Relaxed structures from a DFT study of La on C's site in C (Fd-3m)

They can include metastable forms and reference structures, such as a clean host or a free molecule. Learned potentials proposed many of the starting structures, and made any amorphous part.

A periodic cell (C127La, charge +2, net moment 3 μB), relaxed in DD-RSH-CAM:
128
Lattice="7.1195 -7.1195 0 7.1195 0 7.1195 0 -7.1195 7.1195" pbc="T T T"
C 4.853 -3.958 1.346
C 3.147 -2.256 1.338
C 1.626 -0.714 1.603
C 6.404 -5.446 1.667
C 3.983 -4.885 2.232
C 2.226 -3.129 2.228
C 7.585 -8.499 2.271
C 5.73 -6.631 2.294
C 6.685 -7.549 3.132
C 8.448 -5.78 3.134
C 3.11 -4.004 3.114
C 1.339 -2.257 3.148
C 4.893 -2.22 3.111
C 3.146 -0.447 3.146
C 4.854 -5.77 3.159
C 6.673 -3.952 3.165
C 7.559 -10.233 4.004
C 5.784 -8.452 4.006
C 9.345 -8.457 4.02
C 3.999 -6.675 4.008
C 7.565 -6.669 4.02
C 2.225 -4.89 3.989
C 5.777 -4.882 4.028
C 4 -3.113 4.004
C 6.674 -2.274 4.843
C 4.854 -0.455 4.849
C 6.678 -9.34 4.897
C 4.898 -7.561 4.897
C 8.456 -7.562 4.903
C 3.145 -5.78 4.863
C 6.674 -5.78 4.905
C 10.237 -5.785 4.898
C 1.338 -3.97 4.861
C 4.892 -4.007 4.898
C 8.456 -4.006 4.896
C 3.11 -2.223 4.895
C 7.583 -11.967 5.739
C 2.266 -6.666 5.742
C 5.784 -10.23 5.785
C 9.345 -10.218 5.781
C 4.009 -8.455 5.782
C 11.103 -8.461 5.776
C 7.563 -8.449 5.787
C 5.786 -6.673 5.788
C 9.343 -6.672 5.787
C 4.016 -4.891 5.782
C 7.566 -4.896 5.787
C 5.777 -3.137 5.773
C 6.404 -0.777 6.338
C 1.619 -5.517 6.408
C 6.683 -11.105 6.688
C 4.898 -9.34 6.676
C 8.456 -9.334 6.675
C 3.132 -7.559 6.679
C 6.677 -7.561 6.676
C 10.229 -7.564 6.672
C 4.902 -5.783 6.674
C 8.456 -5.785 6.675
C 12.009 -5.796 6.687
C 3.146 -3.972 6.671
C 6.674 -4.014 6.671
C 10.237 -4.007 6.676
C 4.854 -2.269 6.662
C 8.448 -2.244 6.671
C 12.85 -8.523 7.523
La 7.403 -13.799 7.568
C 9.386 -11.97 7.557
C 5.73 -11.942 7.604
C 4 -10.229 7.562
C 7.565 -10.217 7.568
C 11.119 -10.237 7.565
C 2.269 -8.496 7.571
C 5.786 -8.449 7.563
C 9.343 -8.449 7.565
C 4.015 -6.673 7.564
C 7.565 -6.673 7.564
C 11.113 -6.673 7.564
C 5.786 -4.897 7.564
C 9.343 -4.897 7.563
C 7.565 -3.129 7.559
C 12.009 -7.549 8.44
C 3.132 -5.788 8.449
C 6.685 -2.241 8.439
C 8.448 -11.102 8.457
C 6.674 -9.332 8.457
C 10.237 -9.339 8.452
C 4.902 -7.563 8.454
C 8.456 -7.562 8.452
C 6.677 -5.785 8.452
C 10.229 -5.781 8.455
C 4.898 -4.006 8.451
C 8.457 -4.012 8.453
C 11.128 -12.011 9.345
C 9.349 -10.226 9.346
C 12.903 -10.235 9.343
C 4.016 -8.456 9.346
C 11.129 -8.451 9.342
C 7.566 -8.45 9.34
C 5.786 -6.673 9.34
C 9.343 -6.674 9.34
C 7.563 -4.897 9.34
C 9.388 -13.8 9.386
C 7.547 -11.931 9.424
C 5.777 -10.209 9.354
C 10.237 -11.122 10.234
C 8.456 -9.34 10.231
C 12.02 -9.34 10.231
C 6.674 -7.566 10.223
C 10.237 -7.561 10.23
C 4.898 -5.785 10.231
C 8.456 -5.784 10.225
C 6.678 -4.006 10.231
C 11.119 -13.791 11.119
C 9.349 -12.01 11.13
C 12.903 -12.013 11.12
C 7.567 -10.233 11.123
C 11.127 -10.233 11.123
C 5.777 -8.464 11.1
C 9.349 -8.455 11.117
C 7.565 -6.677 11.107
C 12.02 -11.125 12.016
C 10.238 -9.343 12.013
C 8.448 -7.566 11.992
C 6.684 -5.797 11.996
C 12.851 -13.832 12.833
C 7.547 -8.534 12.822
C 11.129 -12.014 12.904
C 9.349 -10.24 12.901

A periodic cell (C127La, net moment 1 μB), relaxed in HSE06:
128
Lattice="7.1195 -7.1195 0 7.1195 0 7.1195 0 -7.1195 7.1195" pbc="T T T"
C 4.869 -3.976 1.335
C 3.144 -2.25 1.335
C 6.478 -5.507 1.613
C 1.608 -0.635 1.597
C 3.994 -4.891 2.23
C 2.228 -3.124 2.229
C 7.605 -8.479 2.269
C 5.755 -6.635 2.274
C 6.691 -7.549 3.127
C 4.869 -5.786 3.145
C 8.465 -5.776 3.138
C 3.113 -4.008 3.114
C 1.336 -2.248 3.142
C 4.893 -2.228 3.104
C 6.687 -3.968 3.153
C 3.151 -0.431 3.151
C 7.568 -10.232 4.009
C 9.347 -8.454 4.017
C 5.791 -8.448 4.009
C 4.006 -6.67 4.009
C 7.571 -6.667 4.017
C 2.228 -4.892 3.997
C 5.783 -4.891 4.018
C 4 -3.119 4.003
C 6.664 -2.281 4.84
C 4.837 -0.454 4.838
C 6.681 -9.341 4.9
C 4.9 -7.56 4.9
C 8.458 -7.562 4.903
C 3.144 -5.786 4.872
C 6.678 -5.781 4.903
C 10.239 -5.782 4.902
C 1.336 -3.98 4.873
C 4.893 -4.017 4.894
C 8.457 -4 4.903
C 3.103 -2.228 4.893
C 7.605 -11.971 5.762
C 5.791 -10.232 5.793
C 9.347 -10.224 5.787
C 7.567 -8.45 5.791
C 11.091 -8.47 5.771
C 4.009 -8.448 5.793
C 5.789 -6.672 5.79
C 9.343 -6.672 5.79
C 2.271 -6.636 5.762
C 4.015 -4.891 5.786
C 7.566 -4.895 5.79
C 5.767 -3.146 5.771
C 6.317 -0.807 6.316
C 1.609 -5.522 6.488
C 6.69 -11.113 6.692
C 4.9 -9.341 6.681
C 8.458 -9.338 6.679
C 3.13 -7.551 6.69
C 6.678 -7.562 6.679
C 10.227 -7.568 6.673
C 4.903 -5.782 6.679
C 8.457 -5.783 6.679
C 12.01 -5.804 6.684
C 3.151 -3.97 6.69
C 6.673 -4.012 6.673
C 10.237 -4.003 6.681
C 4.837 -2.283 6.667
C 8.439 -2.228 6.683
La 7.421 -13.91 7.45
C 12.817 -8.541 7.508
C 5.755 -11.966 7.606
C 9.409 -11.95 7.565
C 4.006 -10.232 7.571
C 7.571 -10.223 7.574
C 11.118 -10.239 7.566
C 2.272 -8.48 7.606
C 5.789 -8.45 7.569
C 9.343 -8.451 7.569
C 4.017 -6.667 7.574
C 7.566 -6.673 7.568
C 11.115 -6.676 7.564
C 5.788 -4.895 7.569
C 9.344 -4.895 7.567
C 7.562 -3.123 7.564
C 12.011 -7.557 8.437
C 6.683 -2.229 8.438
C 8.465 -11.102 8.466
C 6.678 -9.338 8.46
C 10.239 -9.338 8.458
C 4.903 -7.562 8.459
C 8.457 -7.562 8.458
C 3.141 -5.775 8.466
C 6.678 -5.783 8.458
C 10.232 -5.784 8.457
C 4.903 -4 8.459
C 8.457 -4.008 8.457
C 5.782 -10.223 9.35
C 12.91 -10.228 9.346
C 4.015 -8.455 9.35
C 7.566 -8.451 9.346
C 11.129 -8.448 9.346
C 5.788 -6.672 9.346
C 9.344 -6.673 9.346
C 7.566 -4.895 9.346
C 9.409 -13.797 9.41
C 11.138 -12.006 9.354
C 7.563 -11.949 9.411
C 9.351 -10.22 9.355
C 10.243 -11.117 10.244
C 8.457 -9.338 10.241
C 12.023 -9.336 10.237
C 6.672 -7.568 10.229
C 10.237 -7.559 10.238
C 4.902 -5.782 10.241
C 8.457 -5.784 10.233
C 6.681 -4.003 10.238
C 11.118 -13.793 11.122
C 9.351 -12.006 11.139
C 12.91 -12.014 11.133
C 7.562 -10.238 11.122
C 11.13 -10.227 11.133
C 5.767 -8.47 11.094
C 9.344 -8.448 11.132
C 7.562 -6.677 11.118
C 12.023 -11.123 12.024
C 10.237 -9.337 12.024
C 8.438 -7.557 12.013
C 6.683 -5.804 12.012
C 12.817 -13.853 12.82
C 7.509 -8.537 12.824
C 11.129 -12.014 12.912
C 9.344 -10.228 12.912

A periodic cell (C127La, net moment 1 μB), relaxed in DD-RSH-CAM:
128
Lattice="7.1195 -7.1195 0 7.1195 0 7.1195 0 -7.1195 7.1195" pbc="T T T"
C 4.868 -3.975 1.335
C 3.146 -2.251 1.336
C 6.479 -5.511 1.609
C 1.606 -0.634 1.594
C 3.994 -4.892 2.23
C 2.228 -3.124 2.229
C 7.607 -8.48 2.271
C 5.754 -6.633 2.276
C 6.69 -7.549 3.126
C 4.868 -5.786 3.146
C 8.464 -5.777 3.136
C 3.113 -4.008 3.113
C 1.337 -2.249 3.143
C 4.894 -2.228 3.105
C 6.688 -3.969 3.152
C 3.151 -0.431 3.151
C 7.568 -10.232 4.008
C 9.348 -8.454 4.018
C 5.791 -8.448 4.01
C 4.006 -6.67 4.009
C 7.571 -6.667 4.017
C 2.228 -4.893 3.997
C 5.782 -4.891 4.018
C 4 -3.119 4.002
C 6.665 -2.282 4.839
C 4.836 -0.454 4.837
C 6.681 -9.341 4.9
C 4.9 -7.559 4.9
C 8.459 -7.562 4.903
C 3.145 -5.785 4.871
C 6.678 -5.781 4.903
C 10.239 -5.782 4.902
C 1.337 -3.978 4.872
C 4.893 -4.016 4.894
C 8.457 -4 4.902
C 3.105 -2.228 4.893
C 7.606 -11.969 5.761
C 5.791 -10.231 5.793
C 9.348 -10.223 5.787
C 7.567 -8.45 5.791
C 11.091 -8.47 5.771
C 4.009 -8.448 5.793
C 5.789 -6.672 5.791
C 9.343 -6.672 5.79
C 2.273 -6.634 5.761
C 4.016 -4.891 5.786
C 7.566 -4.894 5.79
C 5.768 -3.146 5.771
C 6.322 -0.803 6.321
C 1.607 -5.525 6.489
C 6.69 -11.114 6.692
C 4.9 -9.341 6.682
C 8.459 -9.338 6.679
C 3.129 -7.552 6.69
C 6.679 -7.562 6.679
C 10.226 -7.568 6.673
C 4.903 -5.782 6.679
C 8.457 -5.783 6.678
C 12.011 -5.803 6.684
C 3.151 -3.97 6.69
C 6.673 -4.012 6.673
C 10.238 -4.002 6.681
C 4.836 -2.284 6.668
C 8.44 -2.226 6.684
La 7.427 -13.902 7.457
C 12.816 -8.542 7.507
C 5.753 -11.965 7.607
C 9.408 -11.951 7.562
C 4.006 -10.232 7.572
C 7.571 -10.224 7.574
C 11.117 -10.239 7.566
C 2.273 -8.481 7.607
C 9.343 -8.451 7.569
C 5.789 -8.45 7.569
C 4.016 -6.668 7.573
C 7.566 -6.672 7.569
C 11.115 -6.677 7.564
C 5.787 -4.894 7.569
C 9.344 -4.895 7.567
C 7.562 -3.122 7.564
C 12.011 -7.557 8.438
C 6.683 -2.228 8.438
C 8.464 -11.104 8.465
C 6.678 -9.338 8.46
C 10.239 -9.339 8.458
C 4.903 -7.562 8.459
C 8.457 -7.562 8.458
C 3.139 -5.776 8.465
C 6.678 -5.783 8.458
C 10.231 -5.784 8.457
C 4.902 -4 8.459
C 8.457 -4.008 8.457
C 12.909 -10.228 9.346
C 7.566 -8.451 9.347
C 11.129 -8.449 9.346
C 5.787 -6.672 9.347
C 9.343 -6.674 9.346
C 7.565 -4.894 9.347
C 9.408 -13.799 9.408
C 7.561 -11.951 9.409
C 11.137 -12.007 9.354
C 5.782 -10.223 9.35
C 9.35 -10.222 9.354
C 4.016 -8.455 9.35
C 10.242 -11.117 10.243
C 8.457 -9.339 10.241
C 12.023 -9.336 10.237
C 6.673 -7.567 10.229
C 10.237 -7.56 10.239
C 4.901 -5.782 10.241
C 8.457 -5.784 10.233
C 6.681 -4.002 10.239
C 11.117 -13.794 11.121
C 9.35 -12.007 11.138
C 12.909 -12.015 11.133
C 7.561 -10.239 11.121
C 11.13 -10.228 11.133
C 5.768 -8.469 11.095
C 9.343 -8.449 11.133
C 7.562 -6.677 11.119
C 12.023 -11.123 12.024
C 10.237 -9.337 12.024
C 8.439 -7.557 12.015
C 6.683 -5.803 12.013
C 12.816 -13.855 12.818
C 7.508 -8.538 12.823
C 11.129 -12.014 12.912
C 9.343 -10.228 12.912
